Relaxed structures: SiC

In SiC, every Si atom was replaced by Ge or Sn. Each began in the structure of SiC, and the atoms and the lattice relaxed within its symmetry.

GeC (Cm), unstable to distortion according to a learned potential, relaxed in PBE (GPAW):
{"group": "Cm", "cell": {"a": 12.976, "b": 2.85, "c": 4.834, "beta": 102.73}, "sites": [["C", "2a", 0.245, 0, 0.475], ["C", "2a", 0.2773, 0, 0.2289], ["C", "2a", 0.2982, 0.5, 0.0897], ["Ge", "2a", 0.01, 0.5, 0.6517], ["Ge", "2a", 0.2082, 0.5, 0.691], ["Ge", "2a", 0.4613, 0.5, 0.1136]]}

SnC (Cm), unstable to distortion according to a learned potential, relaxed in PBE (GPAW):
{"group": "Cm", "cell": {"a": 11.681, "b": 2.812, "c": 6.914, "beta": 101.62}, "sites": [["C", "2a", 0.187, 0, 0.3306], ["C", "2a", 0.2971, 0, 0.2612], ["C", "2a", 0.3481, 0.5, 0.236], ["Sn", "2a", 0.0139, 0, 0.1239], ["Sn", "2a", 0.1965, 0.5, 0.6024], ["Sn", "2a", 0.4574, 0, 0.6959]]}

GeC (Cm), held on the lattice of SiC, relaxed in PBE (GPAW):
{"group": "Cm", "cell": {"a": 11.001, "b": 2.806, "c": 4.548, "beta": 114.42}, "sites": [["C", "2a", 0.1978, 0, 0.3973], ["C", "2a", 0.3037, 0, 0.2793], ["C", "2a", 0.3178, 0.5, 0.1198], ["Ge", "2a", 0.0011, 0, 0.1175], ["Ge", "2a", 0.1981, 0.5, 0.6748], ["Ge", "2a", 0.4814, 0, 0.6613]]}
